Relaxed structures: NbMoS3Se

In NbMoS3Se, one Se atom in 4 was replaced by Cl, As or Bi. All runs used one cell of 24 atoms, in which the atoms and the lattice relaxed.

Cl substituting for Se in NbMoS3Se (P3m1), 1 in 4, relaxed in PBE+D3(BJ) (GPAW):
{"group": "P3m1", "cell": {"a": 6.477, "c": 12.183}, "sites": [["Cl", "1a", 0, 0, 0.3736], ["Mo", "1a", 0, 0, 0.754], ["Mo", "3d", 0, 0.5, 0.7538], ["Nb", "1c", "2/3", "1/3", 0.2418], ["Nb", "3d", 0.1728, 0.3456, 0.2408], ["S", "1a", 0, 0, 0.1173], ["S", "1c", "2/3", "1/3", 0.6278], ["S", "1c", "2/3", "1/3", 0.8798], ["S", "3d", 0.1665, 0.333, 0.6277], ["S", "3d", 0.1666, 0.3333, 0.88], ["S", "3d", 0.5003, 0.0006, 0.1118], ["Se", "3d", 0.5002, 0.0004, 0.3877]]}

Bi substituting for Se in NbMoS3Se (P3m1), 1 in 4, relaxed in PBE+D3(BJ) (GPAW):
{"group": "P3m1", "cell": {"a": 6.42, "c": 12.593}, "sites": [["Bi", "1a", 0, 0, 0.4224], ["Mo", "1a", 0, 0, 0.7589], ["Mo", "3d", 0.5005, 0.0009, 0.7592], ["Nb", "1c", "2/3", "1/3", 0.2331], ["Nb", "3d", 0.163, 0.3259, 0.2285], ["S", "1a", 0, 0, 0.1012], ["S", "1c", "2/3", "1/3", 0.6353], ["S", "1c", "2/3", "1/3", 0.8822], ["S", "3d", 0.0036, 0.5018, 0.107], ["S", "3d", 0.1666, 0.3332, 0.8819], ["S", "3d", 0.1674, 0.3349, 0.6366], ["Se", "3d", 0.5018, 0.0036, 0.3759]]}
